Relaxed structures: CuAl7

In CuAl7, every Cu atom was replaced by Ag or Pt. Each began in the structure of CuAl7, and the atoms and the lattice relaxed within its symmetry.

AgAl7 (R-3m), held on the lattice of CuAl7, relaxed in PBE (VASP):
{"group": "R-3m", "cell": {"a": 2.855, "c": 53.812}, "sites": [["Ag", "3a", 0, 0, 0], ["Al", "3b", 0, 0, 0.5], ["Al", "6c", 0, 0, 0.1248], ["Al", "6c", 0, 0, 0.25], ["Al", "6c", 0, 0, 0.3751]]}
